Computed properties of C10H16N2O3Te4 (C2/c)

C10H16N2O3Te4 was modelled from C10H16N2O3S4 (C2/c) by replacing S by Te.

Our DFT code relaxed the cell in r2SCAN+D3(BJ), with our DFT code's soft PAW datasets, plane waves to 500 eV, Gaussian smearing of 0.02 eV. A copy was also relaxed with the hybrid HSE06+D3(BJ) (our DFT code).

Computing times, on virtual CPUs of a shared AMD EPYC server
Method | k-points | One run
r2SCAN+D3(BJ) (our DFT code) | 5×5×2 | 2.7 min on 4 CPUs
r2SCAN+rVV10 (our DFT code) | 5×5×2 | 2.1 min on 4 CPUs
SCAN+rVV10 (VASP) | 5×5×2 | not given
DD-r2SCANH (VASP) | 3×3×1 | not given
HSE06+D3(BJ) (our DFT code) | 4×4×1 | 2.2 min on 6 CPUs
One run is the wall time to compute the 70-atom cell from scratch, at fixed geometry with those k-points, plus any analysis of its bands, orbitals and charges, which differs between methods. One run of DD-r2SCANH (VASP) leaves out the run for its permittivity. Semilocal runs correct the energies, forces and stresses of HSE06+D3(BJ) (our DFT code) for a coarse k-mesh, and a single run's time leaves them out.

Spin-orbit coupling is left out of the properties listed below, though the crystal holds Te. The formation energy's elemental references include diamond-cubic C. HSE06+D3(BJ) (our DFT code): In tests on layered crystals, this functional made a layer's own lattice about 1% too small, and put the layers about 3% too close. The HSE06+D3(BJ) k-mesh is coarse, which can put its gap about 0.05 eV off.

Method | Band gap (eV) | Formation energy (eV/atom) | Volume per atom (Å³) | Harmonic-mean electron mass (m_e)
r2SCAN+D3(BJ) | 1.93 | −0.064 | 12.92 | 3.916
HSE06+D3(BJ) | 2.46 | −0.039 | 12.63 | 3.567

In r2SCAN+D3(BJ) the gap is indirect; the valence edge is mainly Te p; the conduction edge is mainly C p and Te p. The hybrid DD-r2SCANH in the program VASP disagrees on the band gap, giving 3.38 eV. The machine-learned potential SevenNet-0+D3(BJ) has no result, as it relaxes the crystal to another structure.

At 0 K, r2SCAN+D3(BJ) finds no imaginary vibration at the zone centre, though rVV10 in our DFT code finds a vibration that is very soft or unstable.

Monoclinic, C2/c (No. 15), with a = 26.767 Å, b = 4.314 Å, c = 16.142 Å, β = 104.0°
H 8f (0.0502, 0.718, 0.0075), 8f (0.0384, 0.072, 0.0535), 8f (0.4153, 0.444, 0.0078), 8f (0.1955, 0.343, 0.0964), 8f (0.2225, 0.014, 0.5769), 8f (0.1632, 0.107, 0.0114), 8f (0.0228, 0.735, 0.1916), 8f (0.0277, 0.120, 0.2810)
C 8f (0.3776, 0.145, 0.2416), 8f (0.1087, 0.140, 0.6168), 8f (0.1589, 0.057, 0.6348), 8f (0.0685, 0.071, 0.5376), 8f (0.1863, 0.103, 0.0770)
N 8f (0.4082, 0.203, 0.3184)
O 8f (0.0419, 0.594, 0.1605), 4e (0, 0.019, 3/4)
Te 8f (0.3057, 0.326, 0.2389), 8f (0.1038, 0.428, 0.3593)